Relaxed structures: CaTiO2S

In CaTiO2S, every Ca atom was replaced by Ba or Pb. Each began in the structure of CaTiO2S, and the atoms and the lattice relaxed within its symmetry.

CaTiO2S (P4/mmm), unstable to distortion according to a learned potential, relaxed in LDA (GPAW):
{"group": "P4/mmm", "cell": {"a": 3.825, "c": 4.821}, "sites": [["Ca", "1a", 0, 0, 0], ["O", "2e", 0, 0.5, 0.5], ["S", "1c", 0.5, 0.5, 0], ["Ti", "1d", 0.5, 0.5, 0.5]]}

CaTiO2S (P4/mmm), unstable to distortion according to a learned potential, relaxed in MS2 (GPAW):
{"group": "P4/mmm", "cell": {"a": 3.875, "c": 4.933}, "sites": [["Ca", "1a", 0, 0, 0], ["O", "2e", 0, 0.5, 0.5], ["S", "1c", 0.5, 0.5, 0], ["Ti", "1d", 0.5, 0.5, 0.5]]}

BaTiO2S (P4/mmm), unstable to distortion according to a learned potential, relaxed in LDA (GPAW):
{"group": "P4/mmm", "cell": {"a": 4.054, "c": 4.702}, "sites": [["Ba", "1a", 0, 0, 0], ["O", "2e", 0, 0.5, 0.5], ["S", "1c", 0.5, 0.5, 0], ["Ti", "1d", 0.5, 0.5, 0.5]]}

PbTiO2S (P4/mmm), unstable to distortion according to a learned potential, relaxed in MS2 (GPAW):
{"group": "P4/mmm", "cell": {"a": 3.941, "c": 4.934}, "sites": [["O", "2e", 0, 0.5, 0.5], ["Pb", "1a", 0, 0, 0], ["S", "1c", 0.5, 0.5, 0], ["Ti", "1d", 0.5, 0.5, 0.5]]}

PbTiO2S (P4/mmm), held on the lattice of CaTiO2S, relaxed in r2SCAN (VASP):
{"group": "P4/mmm", "cell": {"a": 3.872, "c": 4.922}, "sites": [["O", "2e", 0, 0.5, 0.5], ["Pb", "1a", 0, 0, 0], ["S", "1c", 0.5, 0.5, 0], ["Ti", "1d", 0.5, 0.5, 0.5]]}

PbTiO2S (P4/mmm), held on the lattice of CaTiO2S, relaxed in PBE (VASP):
{"group": "P4/mmm", "cell": {"a": 3.89, "c": 4.963}, "sites": [["O", "2e", 0, 0.5, 0.5], ["Pb", "1a", 0, 0, 0], ["S", "1c", 0.5, 0.5, 0], ["Ti", "1d", 0.5, 0.5, 0.5]]}

PbTiO2S (P4/mmm), held on the lattice of CaTiO2S, relaxed in LDA (GPAW):
{"group": "P4/mmm", "cell": {"a": 3.825, "c": 4.821}, "sites": [["O", "2e", 0, 0.5, 0.5], ["Pb", "1a", 0, 0, 0], ["S", "1c", 0.5, 0.5, 0], ["Ti", "1d", 0.5, 0.5, 0.5]]}
